Relaxed structures: InBP2

Films of InBP2 with (11-20) faces were cut to different thicknesses. Each has the bulk's composition, and bare surfaces. Indices refer to the conventional cell of the ordered crystal (R3m). The in-plane lattice was held at the bulk's, and all atoms relaxed.

InBP2 (R3m), relaxed in r2SCAN:
{"group": "R3m", "cell": {"a": 3.674, "c": 37.522}, "sites": [["B", "3a", 0, 0, 0.009], ["B", "3a", 0, 0, 0.7441], ["In", "3a", 0, 0, 0.2589], ["In", "3a", 0, 0, 0.4943], ["P", "3a", 0, 0, 0.061], ["P", "3a", 0, 0, 0.3264], ["P", "3a", 0, 0, 0.5603], ["P", "3a", 0, 0, 0.796]]}

InBP2 (R3m), relaxed in PBEsol:
{"group": "R3m", "cell": {"a": 3.632, "c": 37.459}, "sites": [["B", "3a", 0, 0, 0.0089], ["B", "3a", 0, 0, 0.7435], ["In", "3a", 0, 0, 0.2597], ["In", "3a", 0, 0, 0.4945], ["P", "3a", 0, 0, 0.061], ["P", "3a", 0, 0, 0.327], ["P", "3a", 0, 0, 0.5602], ["P", "3a", 0, 0, 0.7953]]}

The (11-20) surface of InBP2 (R3m), 3.6 Å film, relaxed in r2SCAN:
16
Lattice="12.6859 -0.0202 0 -1.0539 6.2752 0 0 0 14.816" pbc="T T F"
P 4.211 0.095 5.904
P 7.044 4.106 6.107
In 5.515 5.974 6.81
P 0.205 1.556 7.032
P 9.859 2.811 7.092
B 8.684 4.333 7.095
In 2.723 1.575 7.341
B 11.723 2.995 7.338
In 2.196 4.712 7.475
B 11.196 6.133 7.478
B 9.211 1.195 7.721
P 9.332 5.949 7.724
P -0.322 4.694 7.784
In 6.041 2.837 8.006
P 7.571 0.969 8.709
P 3.684 3.233 8.912

The (11-20) surface of InBP2 (R3m), 3.6 Å film, relaxed in PBEsol:
16
Lattice="12.6611 0 0 -1.0419 6.204 0 0 0 14.816" pbc="T T F"
P 4.213 0.12 5.901
P 7.043 4.073 6.083
In 5.51 5.911 6.836
P 0.209 1.528 6.993
P 9.841 2.797 7.075
B 8.664 4.301 7.09
B 11.705 2.971 7.329
In 2.717 1.563 7.359
In 2.196 4.665 7.457
B 11.184 6.073 7.487
B 9.185 1.199 7.726
P 9.32 5.899 7.741
P -0.312 4.63 7.823
In 6.031 2.809 7.98
P 7.564 0.971 8.733
P 3.692 3.222 8.915

The (11-20) surface of InBP2 (R3m), 5.4 Å film, relaxed in r2SCAN:
24
Lattice="12.6859 -0.0202 0 -1.0539 6.2752 0 0 0 16.632" pbc="T T F"
P 2.949 5.75 5.883
P 7.192 4.235 6.052
In 5.401 6.031 6.385
In 2.519 1.402 6.539
P -0.028 1.334 6.621
B 8.735 4.574 7.081
P 9.943 2.957 7.195
B 11.921 2.955 7.417
B 12.458 0.136 8.316
P 7.376 1.125 8.316
B 9.286 1.405 8.316
P 3.685 2.843 8.316
In 6.221 3.319 8.316
P -0.214 4.631 8.316
In 2.355 4.972 8.316
P 9.352 5.982 8.316
B 11.921 2.955 9.215
P 9.943 2.957 9.437
B 8.735 4.574 9.551
P -0.028 1.334 10.011
In 2.519 1.402 10.093
In 5.401 6.031 10.247
P 7.192 4.235 10.58
P 2.949 5.75 10.749

The (11-20) surface of InBP2 (R3m), 5.4 Å film, relaxed in PBEsol:
24
Lattice="12.6611 0 0 -1.0419 6.204 0 0 0 16.632" pbc="T T F"
P 2.952 5.66 5.887
P 7.204 4.182 6.064
In 5.4 5.952 6.412
P -0.039 1.325 6.623
In 2.513 1.38 6.558
B 8.721 4.535 7.137
P 9.927 2.936 7.183
B 11.898 2.966 7.401
B 12.421 0.17 8.316
P 7.371 1.132 8.316
B 9.28 1.411 8.316
P 3.68 2.806 8.316
In 6.214 3.323 8.316
P -0.213 4.602 8.316
In 2.361 4.934 8.316
P 9.359 5.954 8.316
B 11.898 2.966 9.231
P 9.927 2.936 9.449
B 8.721 4.535 9.495
P -0.039 1.325 10.009
In 2.513 1.38 10.074
In 5.4 5.952 10.22
P 7.204 4.182 10.568
P 2.952 5.66 10.745

The (11-20) surface of InBP2 (R3m), 7.3 Å film, relaxed in r2SCAN:
32
Lattice="12.6859 -0.0202 0 -1.0539 6.2752 0 0 0 18.448" pbc="T T F"
P 2.969 5.812 5.736
P 7.291 4.306 5.964
In 5.469 6.054 6.374
In 2.506 1.348 6.601
P -0.055 1.266 6.812
P 9.891 2.85 6.895
B 8.83 4.535 7.1
B 11.746 2.952 7.309
In 6.152 3.253 8.016
In 2.254 4.893 8.053
P 3.654 2.848 8.229
P 7.447 1.165 8.274
B 12.357 0.001 8.412
B 9.371 1.537 8.378
P -0.332 4.436 8.378
P 9.323 5.913 8.401
P 9.85 2.775 10.047
B 11.83 3.139 10.036
P 0.194 1.298 10.07
B 8.845 4.675 10.07
P 6.92 4.303 10.174
P 3.127 5.986 10.219
In 6.679 0.115 10.432
In 2.781 1.755 10.395
B 11.219 6.089 11.139
B 9.357 1.397 11.348
P -0.582 4.404 11.636
P 9.364 5.987 11.553
In 1.979 4.485 11.847
In 5.996 2.916 12.074
P 7.818 1.168 12.484
P 3.496 2.674 12.712

The (11-20) surface of InBP2 (R3m), 7.3 Å film, relaxed in PBEsol:
32
Lattice="12.6611 0 0 -1.0419 6.204 0 0 0 18.448" pbc="T T F"
P 2.966 5.733 5.738
P 7.309 4.248 5.964
In 5.459 5.966 6.386
In 2.495 1.331 6.622
P -0.065 1.253 6.844
P 9.875 2.844 6.93
B 8.817 4.511 7.126
B 11.728 2.948 7.345
In 6.151 3.229 8.016
In 2.25 4.858 8.064
P 3.66 2.827 8.234
P 7.444 1.146 8.276
B 12.332 0.022 8.445
B 9.359 1.529 8.393
P -0.329 4.411 8.401
P 9.313 5.878 8.419
P 0.192 1.309 10.047
P 9.834 2.776 10.029
B 11.811 3.124 10.003
B 8.838 4.631 10.055
P 6.923 4.248 10.172
P 3.139 5.929 10.214
In 6.672 0.127 10.432
In 2.771 1.756 10.384
B 11.207 6.05 11.103
B 9.338 1.409 11.322
P 9.354 5.946 11.518
P -0.586 4.355 11.604
In 1.974 4.433 11.826
In 5.98 2.864 12.062
P 7.83 1.146 12.484
P 3.487 2.631 12.71

The (11-20) surface of InBP2 (R3m), 9.1 Å film, relaxed in r2SCAN:
40
Lattice="12.6859 -0.0202 0 -1.0539 6.2752 0 0 0 20.2641" pbc="T T F"
P 2.958 5.754 5.672
P 7.364 4.328 5.929
In 5.484 6.041 6.278
In 2.48 1.291 6.494
P -0.076 1.229 6.852
P 9.894 2.846 6.903
B 8.842 4.547 7.142
B 11.726 2.917 7.377
P 3.685 2.837 8.037
In 6.207 3.271 7.993
In 2.201 4.83 7.988
P 7.484 1.182 8.146
B 9.405 1.562 8.446
B 12.358 0.013 8.495
P -0.349 4.394 8.479
P 9.335 5.923 8.484
In 6.473 0.096 10.132
P 0.125 1.15 10.132
In 2.709 1.753 10.132
P 9.827 2.713 10.132
B 11.836 3.089 10.132
P 6.92 4.37 10.132
B 8.846 4.759 10.132
P 2.976 5.92 10.132
B 12.358 0.013 11.769
B 9.405 1.562 11.818
P -0.349 4.394 11.785
P 9.335 5.923 11.78
P 7.484 1.182 12.118
P 3.685 2.837 12.227
In 6.207 3.271 12.271
In 2.201 4.83 12.276
B 11.726 2.917 12.887
B 8.842 4.547 13.122
P -0.076 1.229 13.412
P 9.894 2.846 13.361
In 2.48 1.291 13.77
In 5.484 6.041 13.986
P 7.364 4.328 14.335
P 2.958 5.754 14.592

The (11-20) surface of InBP2 (R3m), 9.1 Å film, relaxed in PBEsol:
40
Lattice="12.6611 0 0 -1.0419 6.204 0 0 0 20.2641" pbc="T T F"
P 2.954 5.674 5.679
P 7.389 4.265 5.93
In 5.475 5.942 6.293
In 2.476 1.281 6.517
P -0.08 1.221 6.884
P 9.871 2.839 6.938
B 8.827 4.522 7.171
B 11.703 2.91 7.417
P 3.694 2.818 8.046
In 6.213 3.244 8.001
In 2.19 4.791 7.998
P 7.485 1.157 8.146
B 12.336 0.032 8.512
B 9.392 1.556 8.466
P -0.351 4.37 8.503
P 9.326 5.886 8.502
In 6.45 0.109 10.132
P 0.111 1.155 10.132
In 2.689 1.756 10.132
P 9.805 2.714 10.132
B 11.811 3.079 10.132
P 6.931 4.331 10.132
B 8.853 4.71 10.132
P 2.975 5.862 10.132
B 12.336 0.032 11.752
B 9.392 1.556 11.798
P -0.351 4.37 11.761
P 9.326 5.886 11.762
P 7.485 1.157 12.118
P 3.694 2.818 12.218
In 6.213 3.244 12.263
In 2.19 4.791 12.266
B 11.703 2.91 12.847
B 8.827 4.522 13.093
P 9.871 2.839 13.326
P -0.08 1.221 13.38
In 2.476 1.281 13.747
In 5.475 5.942 13.971
P 7.389 4.265 14.334
P 2.954 5.674 14.585
